Relaxed structures: AlGe27C4

A second Al atom was put on Ge sites at different distances from the first, in Al-doped Ge7C. All runs used one cell of 32 atoms, in which the atoms and the lattice relaxed.

AlGe27C4 (Cm), relaxed in r2SCAN:
{"group": "Cm", "cell": {"a": 12.64, "b": 15.076, "c": 9.138, "beta": 133.43}, "sites": [["Al", "2a", 0.1094, 0.5, 0.334], ["C", "2a", 0.2618, 0, 0.337], ["C", "2a", 0.2681, 0.5, 0.3356], ["C", "4b", 0.2617, 0.2511, 0.3367], ["Ge", "2a", 0.1013, 0, 0.336], ["Ge", "2a", 0.1601, 0.5, 0.6422], ["Ge", "2a", 0.1699, 0, 0.6548], ["Ge", "2a", 0.4602, 0, 0.6255], ["Ge", "2a", 0.4627, 0.5, 0.6231], ["Ge", "4b", 0.0047, 0.1243, 0.8316], ["Ge", "4b", 0.0064, 0.375, 0.8341], ["Ge", "4b", 0.0991, 0.252, 0.3327], ["Ge", "4b", 0.1645, 0.2508, 0.6494], ["Ge", "4b", 0.247, 0.1262, 0.1986], ["Ge", "4b", 0.2505, 0.3764, 0.2006], ["Ge", "4b", 0.3156, 0.3768, 0.8374], ["Ge", "4b", 0.3183, 0.1267, 0.8414], ["Ge", "4b", 0.4366, 0.1219, 0.1851], ["Ge", "4b", 0.439, 0.3742, 0.1835], ["Ge", "4b", 0.4598, 0.2501, 0.625]]}

AlGe27C4 (Cm), relaxed in PBEsol:
{"group": "Cm", "cell": {"a": 12.633, "b": 15.028, "c": 9.123, "beta": 133.42}, "sites": [["Al", "2a", 0.1381, 0, 0.6667], ["C", "2a", 0.4805, 0.5, 0.666], ["C", "2a", 0.4885, 0, 0.6641], ["C", "4b", 0.4885, 0.2513, 0.6649], ["Ge", "2a", 0.0796, 0.5, 0.3456], ["Ge", "2a", 0.0925, 0, 0.3619], ["Ge", "2a", 0.148, 0.5, 0.6646], ["Ge", "2a", 0.2874, 0.5, 0.3783], ["Ge", "2a", 0.2913, 0, 0.3758], ["Ge", "4b", 0.0033, 0.374, 0.7995], ["Ge", "4b", 0.0865, 0.2491, 0.3524], ["Ge", "4b", 0.1502, 0.2475, 0.6687], ["Ge", "4b", 0.2431, 0.1253, 0.165], ["Ge", "4b", 0.2451, 0.376, 0.1678], ["Ge", "4b", 0.2914, 0.2503, 0.377], ["Ge", "4b", 0.3106, 0.3739, 0.8148], ["Ge", "4b", 0.313, 0.121, 0.8116], ["Ge", "4b", 0.4312, 0.1271, 0.1563], ["Ge", "4b", 0.4348, 0.3772, 0.1622], ["Ge", "4b", 0.4993, 0.376, 0.7984]]}

AlGe13C2 (Cm), close pair, relaxed in r2SCAN:
{"group": "Cm", "cell": {"a": 12.757, "b": 15.242, "c": 9.086, "beta": 134.31}, "sites": [["Al", "2a", 0.1068, 0.5, 0.3056], ["Al", "2a", 0.141, 0.5, 0.6253], ["C", "2a", 0.2532, 0, 0.3327], ["C", "2a", 0.2713, 0.5, 0.33], ["C", "4b", 0.2616, 0.2501, 0.3355], ["Ge", "2a", 0.095, 0, 0.332], ["Ge", "2a", 0.1736, 0, 0.6626], ["Ge", "2a", 0.4519, 0, 0.6234], ["Ge", "2a", 0.466, 0.5, 0.6257], ["Ge", "4b", 0.0039, 0.3748, 0.8329], ["Ge", "4b", 0.0051, 0.1247, 0.8281], ["Ge", "4b", 0.1018, 0.2475, 0.3357], ["Ge", "4b", 0.1707, 0.2472, 0.6605], ["Ge", "4b", 0.2446, 0.1248, 0.2012], ["Ge", "4b", 0.251, 0.3742, 0.1966], ["Ge", "4b", 0.3099, 0.3787, 0.8167], ["Ge", "4b", 0.3266, 0.1237, 0.8587], ["Ge", "4b", 0.434, 0.3748, 0.1712], ["Ge", "4b", 0.4492, 0.1233, 0.2169], ["Ge", "4b", 0.4622, 0.2496, 0.6274]]}

AlGe13C2 (Cm), close pair, relaxed in PBEsol:
{"group": "Cm", "cell": {"a": 12.751, "b": 15.129, "c": 9.035, "beta": 134.54}, "sites": [["Al", "2a", 0.0795, 0.5, 0.2351], ["Al", "2a", 0.1179, 0.5, 0.5695], ["C", "2a", 0.2524, 0, 0.3329], ["C", "2a", 0.2699, 0.5, 0.3228], ["C", "4b", 0.2625, 0.2508, 0.3347], ["Ge", "2a", 0.0985, 0, 0.3386], ["Ge", "2a", 0.1736, 0, 0.6684], ["Ge", "2a", 0.4549, 0, 0.6218], ["Ge", "2a", 0.4611, 0.5, 0.6217], ["Ge", "4b", 0.0019, 0.1242, 0.8276], ["Ge", "4b", 0.0064, 0.3753, 0.8355], ["Ge", "4b", 0.1073, 0.2457, 0.3419], ["Ge", "4b", 0.1772, 0.2462, 0.6709], ["Ge", "4b", 0.2406, 0.1239, 0.2023], ["Ge", "4b", 0.2541, 0.3728, 0.1988], ["Ge", "4b", 0.3031, 0.3854, 0.8093], ["Ge", "4b", 0.3373, 0.1207, 0.8803], ["Ge", "4b", 0.4336, 0.3753, 0.1688], ["Ge", "4b", 0.4588, 0.1234, 0.247], ["Ge", "4b", 0.4631, 0.2501, 0.6276]]}

AlGe13C2 (Cm), middle pair, relaxed in r2SCAN:
{"group": "Cm", "cell": {"a": 12.694, "b": 14.925, "c": 9.184, "beta": 133.52}, "sites": [["Al", "2a", 0.1081, 0.5, 0.3309], ["Al", "2a", 0.452, 0.5, 0.6063], ["C", "2a", 0.2596, 0.5, 0.323], ["C", "2a", 0.2642, 0, 0.3385], ["C", "4b", 0.2622, 0.2526, 0.3384], ["Ge", "2a", 0.1065, 0, 0.3411], ["Ge", "2a", 0.1614, 0.5, 0.6423], ["Ge", "2a", 0.165, 0, 0.6513], ["Ge", "2a", 0.4619, 0, 0.6251], ["Ge", "4b", 0.0074, 0.3736, 0.8339], ["Ge", "4b", 0.0083, 0.1205, 0.8392], ["Ge", "4b", 0.0999, 0.2523, 0.3339], ["Ge", "4b", 0.1642, 0.2499, 0.6498], ["Ge", "4b", 0.247, 0.1273, 0.2004], ["Ge", "4b", 0.2484, 0.3776, 0.1979], ["Ge", "4b", 0.3191, 0.3756, 0.8408], ["Ge", "4b", 0.3209, 0.1249, 0.8418], ["Ge", "4b", 0.4343, 0.1222, 0.1843], ["Ge", "4b", 0.4391, 0.3752, 0.1852], ["Ge", "4b", 0.4599, 0.2532, 0.6253]]}

AlGe13C2 (Cm), middle pair, relaxed in PBEsol:
{"group": "Cm", "cell": {"a": 12.695, "b": 14.8, "c": 9.192, "beta": 133.43}, "sites": [["Al", "2a", 0.1391, 0, 0.6681], ["Al", "2a", 0.2993, 0.5, 0.3982], ["C", "2a", 0.4857, 0, 0.6617], ["C", "2a", 0.4905, 0.5, 0.6807], ["C", "4b", 0.4878, 0.2529, 0.6627], ["Ge", "2a", 0.0848, 0.5, 0.3494], ["Ge", "2a", 0.0902, 0, 0.3611], ["Ge", "2a", 0.1421, 0.5, 0.658], ["Ge", "2a", 0.2891, 0, 0.3766], ["Ge", "4b", 0.0015, 0.1233, 0.8022], ["Ge", "4b", 0.0032, 0.373, 0.7974], ["Ge", "4b", 0.0868, 0.2501, 0.3523], ["Ge", "4b", 0.1487, 0.2467, 0.6659], ["Ge", "4b", 0.2414, 0.3811, 0.159], ["Ge", "4b", 0.2421, 0.1271, 0.1655], ["Ge", "4b", 0.2913, 0.2544, 0.3771], ["Ge", "4b", 0.3106, 0.3747, 0.8134], ["Ge", "4b", 0.3167, 0.121, 0.8145], ["Ge", "4b", 0.4283, 0.1252, 0.1557], ["Ge", "4b", 0.4312, 0.376, 0.1574]]}

AlGe13C2 (P1), far pair, relaxed in r2SCAN:
32
Lattice="-6.3399 0 -6.6046 6.38 0 -6.642 6.3599 -7.4847 -0.0187" pbc="T T T"
Ge 2.749 -3.725 -12.15
Ge 0.309 0 -12.149
Ge 5.907 -5.62 -10.882
Ge -0.453 -1.865 -10.863
Ge 3.48 -5.61 -10.782
Ge 3.544 -1.866 -10.766
Al 7.257 -5.665 -8.856
C 2.785 -5.595 -8.866
C 2.888 -1.848 -8.858
Ge 0.761 -5.575 -8.835
Al 0.897 -1.819 -8.837
Ge 3.511 -3.712 -7.954
Ge 3.558 0 -7.963
Ge 5.991 -3.823 -7.868
Ge -2.903 0 -7.926
Ge -0.44 0 -7.865
Ge -0.369 -3.661 -7.85
Ge 0.303 -3.789 -5.563
Ge 6.663 -3.697 -5.581
Ge 0.312 0 -5.603
Ge 2.729 -3.759 -5.527
Ge -3.641 0 -5.489
Ge 2.736 0 -5.548
Ge 5.949 -5.605 -4.344
Ge -0.41 -1.881 -4.325
Ge 3.46 -1.875 -4.158
Ge 3.523 -5.618 -4.143
C 2.867 -5.637 -2.234
Ge 0.741 -1.91 -2.211
C 2.765 -1.89 -2.243
Ge 3.491 -3.772 -1.33
Ge -0.338 0 -1.208

AlGe13C2 (P1), far pair, relaxed in PBEsol:
32
Lattice="-6.3414 0.0003 -6.5891 6.3851 0.0003 -6.6299 6.3632 -7.449 -0.0201" pbc="T T T"
Ge 2.749 -3.701 -12.133
Ge 0.298 0 -12.109
Ge 5.901 -5.587 -10.821
Ge -0.463 -1.862 -10.802
Ge 3.471 -5.58 -10.748
Ge 3.561 -1.856 -10.738
Al 7.301 -5.654 -8.827
C 2.785 -5.565 -8.84
Ge 0.771 -5.536 -8.809
Al 0.938 -1.793 -8.808
C 2.921 -1.836 -8.831
Ge 3.577 0.001 -7.952
Ge 5.986 -3.832 -7.875
Ge 3.506 -3.703 -7.947
Ge -0.377 -3.615 -7.855
Ge -2.937 0.001 -7.919
Ge -0.47 0.001 -7.885
Ge 0.294 -3.786 -5.564
Ge 6.658 -3.664 -5.584
Ge 0.311 0 -5.623
Ge 2.726 -3.748 -5.523
Ge -3.651 0 -5.476
Ge 2.741 0 -5.55
Ge 5.964 -5.579 -4.336
Ge -0.399 -1.871 -4.315
Ge 3.539 -5.593 -4.128
Ge 3.449 -1.868 -4.139
C 2.899 -5.612 -2.221
Ge 0.749 -1.912 -2.2
C 2.764 -1.883 -2.231
Ge 3.485 -3.745 -1.338
Ge -0.332 0.001 -1.206
